Relaxed structures: Zn7Se6Te

In Zn7Se6Te, a fraction x of the Se atoms was replaced by S. Every composition used one cell of 14 atoms with 6 of these sites, and the atoms and the lattice relaxed.

Zn7Se6Te (Imm2), relaxed in r2SCAN+D3(BJ)-ATM:
{"group": "Imm2", "cell": {"a": 4.039, "b": 28.267, "c": 5.695}, "sites": [["Se", "4d", 0, 0.1458, 0.2499], ["Se", "4d", 0, 0.2856, 0.2488], ["Se", "4d", 0, 0.4254, 0.251], ["Te", "2a", 0, 0, 0.2497], ["Zn", "2b", 0, 0.5, 0.0315], ["Zn", "4d", 0, 0.0766, 0.9947], ["Zn", "4d", 0, 0.2157, 0.9953], ["Zn", "4d", 0, 0.3558, 0.9947]]}

Zn7Se4S2Te (Cm), relaxed in PBEsol:
{"group": "Cm", "cell": {"a": 28.382, "b": 3.975, "c": 5.601, "beta": 101.37}, "sites": [["S", "2a", 0.0746, 0.5, 0.8277], ["S", "2a", 0.3543, 0.5, 0.105], ["Se", "2a", 0.1438, 0, 0.3937], ["Se", "2a", 0.2144, 0.5, 0.963], ["Se", "2a", 0.2876, 0, 0.5362], ["Se", "2a", 0.4256, 0, 0.6744], ["Te", "2a", 0.4997, 0.5, 0.2482], ["Zn", "2a", 0.0031, 0.5, 0.5421], ["Zn", "2a", 0.0755, 0, 0.054], ["Zn", "2a", 0.1415, 0.5, 0.6434], ["Zn", "2a", 0.2157, 0, 0.2175], ["Zn", "2a", 0.2869, 0.5, 0.7894], ["Zn", "2a", 0.3567, 0, 0.3343], ["Zn", "2a", 0.4205, 0.5, 0.9211]]}

Zn7Se4S2Te (Cm), relaxed in r2SCAN:
{"group": "Cm", "cell": {"a": 28.559, "b": 4.0, "c": 5.635, "beta": 101.37}, "sites": [["S", "2a", 0.0746, 0.5, 0.8273], ["S", "2a", 0.3543, 0.5, 0.1047], ["Se", "2a", 0.1439, 0, 0.3938], ["Se", "2a", 0.2144, 0.5, 0.9632], ["Se", "2a", 0.2874, 0, 0.5361], ["Se", "2a", 0.4255, 0, 0.6744], ["Te", "2a", 0.4998, 0.5, 0.2486], ["Zn", "2a", 0.003, 0.5, 0.5417], ["Zn", "2a", 0.0756, 0, 0.0544], ["Zn", "2a", 0.1416, 0.5, 0.6434], ["Zn", "2a", 0.2156, 0, 0.2173], ["Zn", "2a", 0.2869, 0.5, 0.7893], ["Zn", "2a", 0.3566, 0, 0.3348], ["Zn", "2a", 0.4207, 0.5, 0.9211]]}

Zn7Se4S2Te (Cm), relaxed in r2SCAN+D3(BJ)-ATM:
{"group": "Cm", "cell": {"a": 28.444, "b": 3.984, "c": 5.612, "beta": 101.37}, "sites": [["S", "2a", 0.0747, 0.5, 0.8274], ["S", "2a", 0.3543, 0.5, 0.1048], ["Se", "2a", 0.1439, 0, 0.3938], ["Se", "2a", 0.2144, 0.5, 0.9631], ["Se", "2a", 0.2875, 0, 0.5362], ["Se", "2a", 0.4255, 0, 0.6744], ["Te", "2a", 0.4998, 0.5, 0.2485], ["Zn", "2a", 0.003, 0.5, 0.5421], ["Zn", "2a", 0.0756, 0, 0.0542], ["Zn", "2a", 0.1416, 0.5, 0.6433], ["Zn", "2a", 0.2156, 0, 0.2173], ["Zn", "2a", 0.2869, 0.5, 0.7892], ["Zn", "2a", 0.3566, 0, 0.3345], ["Zn", "2a", 0.4206, 0.5, 0.9211]]}

Zn7Se2S4Te (Cm), relaxed in r2SCAN+D3(BJ)-ATM:
{"group": "Cm", "cell": {"a": 28.041, "b": 3.929, "c": 5.534, "beta": 101.37}, "sites": [["S", "2a", 0.0746, 0.5, 0.3222], ["S", "2a", 0.2146, 0.5, 0.4647], ["S", "2a", 0.3545, 0.5, 0.6054], ["S", "2a", 0.425, 0, 0.1748], ["Se", "2a", 0.1458, 0, 0.8956], ["Se", "2a", 0.2873, 0, 0.0396], ["Te", "2a", 0.4982, 0.5, 0.7491], ["Zn", "2a", 0.0001, 0.5, 0.4525], ["Zn", "2a", 0.0758, 0, 0.0915], ["Zn", "2a", 0.1442, 0.5, 0.6353], ["Zn", "2a", 0.2164, 0, 0.232], ["Zn", "2a", 0.2843, 0.5, 0.7753], ["Zn", "2a", 0.3592, 0, 0.3756], ["Zn", "2a", 0.42, 0.5, 0.9366]]}

Zn7SeS5Te (Cm), relaxed in PBEsol:
{"group": "Cm", "cell": {"a": 27.79, "b": 3.89, "c": 5.479, "beta": 101.37}, "sites": [["S", "2a", 0.0747, 0.5, 0.8257], ["S", "2a", 0.1456, 0, 0.3958], ["S", "2a", 0.2875, 0, 0.5365], ["S", "2a", 0.3542, 0.5, 0.1044], ["S", "2a", 0.4235, 0, 0.6745], ["Se", "2a", 0.2144, 0.5, 0.9619], ["Te", "2a", 0.0001, 0, 0.2484], ["Zn", "2a", 0.0793, 0, 0.0656], ["Zn", "2a", 0.1414, 0.5, 0.6279], ["Zn", "2a", 0.2166, 0, 0.2296], ["Zn", "2a", 0.287, 0.5, 0.7757], ["Zn", "2a", 0.3558, 0, 0.3445], ["Zn", "2a", 0.4209, 0.5, 0.9088], ["Zn", "2a", 0.499, 0, 0.5506]]}

Zn7SeS5Te (Cm), relaxed in r2SCAN:
{"group": "Cm", "cell": {"a": 27.97, "b": 3.917, "c": 5.512, "beta": 101.36}, "sites": [["S", "2a", 0.0765, 0.5, 0.3256], ["S", "2a", 0.1457, 0, 0.8958], ["S", "2a", 0.2126, 0.5, 0.4637], ["S", "2a", 0.3544, 0.5, 0.6043], ["S", "2a", 0.4252, 0, 0.1742], ["Se", "2a", 0.2855, 0, 0.0378], ["Te", "2a", 0.5, 0.5, 0.7512], ["Zn", "2a", 0.0009, 0.5, 0.4501], ["Zn", "2a", 0.0791, 0, 0.0911], ["Zn", "2a", 0.1443, 0.5, 0.6554], ["Zn", "2a", 0.2131, 0, 0.2242], ["Zn", "2a", 0.2835, 0.5, 0.7709], ["Zn", "2a", 0.3584, 0, 0.3715], ["Zn", "2a", 0.4207, 0.5, 0.9342]]}

Zn7SeS5Te (Cm), relaxed in r2SCAN+D3(BJ)-ATM:
{"group": "Cm", "cell": {"a": 27.861, "b": 3.901, "c": 5.49, "beta": 101.36}, "sites": [["S", "2a", 0.0766, 0.5, 0.3256], ["S", "2a", 0.1458, 0, 0.8957], ["S", "2a", 0.2126, 0.5, 0.4636], ["S", "2a", 0.3544, 0.5, 0.6042], ["S", "2a", 0.4252, 0, 0.1742], ["Se", "2a", 0.2856, 0, 0.0379], ["Te", "2a", 0.5, 0.5, 0.7513], ["Zn", "2a", 0.0009, 0.5, 0.4495], ["Zn", "2a", 0.0791, 0, 0.0911], ["Zn", "2a", 0.1443, 0.5, 0.6556], ["Zn", "2a", 0.2131, 0, 0.2244], ["Zn", "2a", 0.2835, 0.5, 0.7709], ["Zn", "2a", 0.3584, 0, 0.3718], ["Zn", "2a", 0.4207, 0.5, 0.9342]]}

Zn7S6Te (Imm2), relaxed in PBEsol:
{"group": "Imm2", "cell": {"a": 3.863, "b": 27.069, "c": 5.436}, "sites": [["S", "4d", 0, 0.1477, 0.7501], ["S", "4d", 0, 0.2855, 0.752], ["S", "4d", 0, 0.4234, 0.7488], ["Te", "2a", 0, 0, 0.7513], ["Zn", "2b", 0, 0.5, 0.9448], ["Zn", "4d", 0, 0.0802, 0.0097], ["Zn", "4d", 0, 0.2165, 0.0078], ["Zn", "4d", 0, 0.3549, 0.0085]]}

Zn7S6Te (Imm2), relaxed in r2SCAN:
{"group": "Imm2", "cell": {"a": 3.889, "b": 27.245, "c": 5.47}, "sites": [["S", "4d", 0, 0.1476, 0.2498], ["S", "4d", 0, 0.2854, 0.2479], ["S", "4d", 0, 0.4233, 0.2512], ["Te", "2a", 0, 0, 0.2491], ["Zn", "2b", 0, 0.5, 0.0544], ["Zn", "4d", 0, 0.0801, 0.9903], ["Zn", "4d", 0, 0.2164, 0.9924], ["Zn", "4d", 0, 0.3549, 0.9916]]}

Zn7S6Te (Imm2), relaxed in r2SCAN+D3(BJ)-ATM:
{"group": "Imm2", "cell": {"a": 3.874, "b": 27.14, "c": 5.448}, "sites": [["S", "4d", 0, 0.1476, 0.2499], ["S", "4d", 0, 0.2854, 0.248], ["S", "4d", 0, 0.4233, 0.2512], ["Te", "2a", 0, 0, 0.249], ["Zn", "2b", 0, 0.5, 0.0551], ["Zn", "4d", 0, 0.0801, 0.9904], ["Zn", "4d", 0, 0.2164, 0.9921], ["Zn", "4d", 0, 0.3549, 0.9914]]}
